Relaxed structures: Cd5S3Te2

In Cd5S3Te2, a fraction x of the S atoms was replaced by Se. Every composition used one cell of 10 atoms with 3 of these sites, and the atoms and the lattice relaxed.

Cd5SeS2Te2 (Cm), relaxed in PBEsol (VASP):
{"group": "Cm", "cell": {"a": 22.66, "b": 4.345, "c": 6.1, "beta": 105.58}, "sites": [["Cd", "2a", 0.0907, 0.5, 0.5879], ["Cd", "2a", 0.1934, 0, 0.2252], ["Cd", "2a", 0.3105, 0.5, 0.8415], ["Cd", "2a", 0.4092, 0, 0.3834], ["Cd", "2a", 0.4962, 0.5, 0.9678], ["S", "2a", 0.4086, 0.5, 0.1588], ["S", "2a", 0.4976, 0, 0.7455], ["Se", "2a", 0.09, 0, 0.3398], ["Te", "2a", 0.1976, 0.5, 0.9463], ["Te", "2a", 0.3061, 0, 0.5538]]}

Cd5SeS2Te2 (Cm), relaxed in r2SCAN (VASP):
{"group": "Cm", "cell": {"a": 22.875, "b": 4.387, "c": 6.149, "beta": 105.56}, "sites": [["Cd", "2a", 0.0907, 0.5, 0.5872], ["Cd", "2a", 0.1935, 0, 0.2258], ["Cd", "2a", 0.3103, 0.5, 0.8417], ["Cd", "2a", 0.4094, 0, 0.3833], ["Cd", "2a", 0.4962, 0.5, 0.9678], ["S", "2a", 0.4086, 0.5, 0.1585], ["S", "2a", 0.4977, 0, 0.7454], ["Se", "2a", 0.0899, 0, 0.3396], ["Te", "2a", 0.1973, 0.5, 0.9464], ["Te", "2a", 0.3063, 0, 0.5542]]}

Cd5Se2STe2 (Imm2), relaxed in HSE06 (VASP):
{"group": "Imm2", "cell": {"a": 4.422, "b": 22.208, "c": 6.231}, "sites": [["Cd", "2a", 0, 0, 0.9695], ["Cd", "4d", 0, 0.1939, 0.0261], ["Cd", "4d", 0, 0.4093, 0.9917], ["S", "2b", 0, 0.5, 0.2483], ["Se", "4d", 0, 0.092, 0.2491], ["Te", "4d", 0, 0.3044, 0.2493]]}

Cd5Se2STe2 (Imm2), relaxed in PBEsol (VASP):
{"group": "Imm2", "cell": {"a": 4.383, "b": 21.989, "c": 6.162}, "sites": [["Cd", "2a", 0, 0, 0.9676], ["Cd", "4d", 0, 0.1938, 0.027], ["Cd", "4d", 0, 0.4094, 0.9915], ["S", "2b", 0, 0.5, 0.2487], ["Se", "4d", 0, 0.0917, 0.2491], ["Te", "4d", 0, 0.3045, 0.2493]]}

Cd5Se2STe2 (Imm2), relaxed in r2SCAN (VASP):
{"group": "Imm2", "cell": {"a": 4.424, "b": 22.195, "c": 6.212}, "sites": [["Cd", "2a", 0, 0, 0.9677], ["Cd", "4d", 0, 0.1938, 0.0274], ["Cd", "4d", 0, 0.4094, 0.991], ["S", "2b", 0, 0.5, 0.2486], ["Se", "4d", 0, 0.0916, 0.249], ["Te", "4d", 0, 0.3046, 0.2494]]}

Cd5Se3Te2 (Imm2), relaxed in HSE06 (VASP):
{"group": "Imm2", "cell": {"a": 4.463, "b": 22.352, "c": 6.295}, "sites": [["Cd", "2b", 0, 0.5, 0.9858], ["Cd", "4d", 0, 0.0945, 0.9876], ["Cd", "4d", 0, 0.3063, 0.0204], ["Se", "2a", 0, 0, 0.2483], ["Se", "4d", 0, 0.406, 0.2505], ["Te", "4d", 0, 0.1973, 0.2493]]}

Cd5Se3Te2 (Imm2), relaxed in PBEsol (VASP):
{"group": "Imm2", "cell": {"a": 4.424, "b": 22.127, "c": 6.229}, "sites": [["Cd", "2a", 0, 0, 0.9847], ["Cd", "4d", 0, 0.1937, 0.0211], ["Cd", "4d", 0, 0.4054, 0.9873], ["Se", "2b", 0, 0.5, 0.2481], ["Se", "4d", 0, 0.0938, 0.2507], ["Te", "4d", 0, 0.3027, 0.2495]]}

Cd5Se3Te2 (Imm2), relaxed in r2SCAN (VASP):
{"group": "Imm2", "cell": {"a": 4.463, "b": 22.33, "c": 6.28}, "sites": [["Cd", "2a", 0, 0, 0.9847], ["Cd", "4d", 0, 0.1936, 0.0214], ["Cd", "4d", 0, 0.4056, 0.9871], ["Se", "2b", 0, 0.5, 0.2482], ["Se", "4d", 0, 0.0937, 0.2506], ["Te", "4d", 0, 0.3028, 0.2494]]}
